Relaxed structures: MnZnOS

Films of MnZnOS with (11-20) faces were cut to different thicknesses. Each has the bulk's composition, and bare surfaces. Indices refer to the conventional cell of the ordered crystal (P3m1). The in-plane lattice was held at the bulk's, and all atoms relaxed.

The (11-20) surface of MnZnOS (P3m1), 3.6 Å film, spin-polarized, relaxed in PBE (GPAW):
8
Lattice="5.8189 0 0 0 6.3233 0 0 0 14.8242" pbc="T T F"
S 3.598 5.173 6.032
Mn 5.791 4.959 6.815
O 0.878 3.262 7.088
Zn 2.764 3.469 7.267
Zn 2.764 0.307 7.557
O 0.878 0.1 7.736
Mn 5.791 1.797 8.009
S 3.598 2.011 8.792

The (11-20) surface of MnZnOS (P3m1), 5.5 Å film, spin-polarized, relaxed in PBE (GPAW):
12
Lattice="5.8189 0 0 0 6.3233 0 0 0 16.6484" pbc="T T F"
S 3.561 5.434 6.213
O 0.803 3.214 6.776
Zn 2.689 3.444 6.762
Mn 5.817 4.988 6.786
Mn 0.317 1.956 8.324
S 3.678 2.065 8.324
O 0.746 6.2 8.324
Zn 2.793 6.207 8.324
O 0.803 3.214 9.872
Zn 2.689 3.444 9.886
Mn 5.817 4.988 9.862
S 3.561 5.434 10.436

The (11-20) surface of MnZnOS (P3m1), 7.3 Å film, spin-polarized, relaxed in PBE (GPAW):
16
Lattice="5.8189 0 0 0 6.3233 0 0 0 18.4726" pbc="T T F"
S 3.536 5.387 6.043
Zn 2.695 3.492 6.895
Mn 5.698 5.017 6.908
O 0.806 3.298 6.991
Zn 2.772 6.253 8.072
O 0.772 6.25 8.286
Mn 0.308 1.963 8.393
S 3.656 2.065 8.408
Mn 0.308 5.125 10.08
S 3.656 5.227 10.065
O 0.772 3.088 10.187
Zn 2.772 3.091 10.4
O 0.806 0.136 11.482
Zn 2.695 0.331 11.578
Mn 5.698 1.855 11.565
S 3.536 2.225 12.429
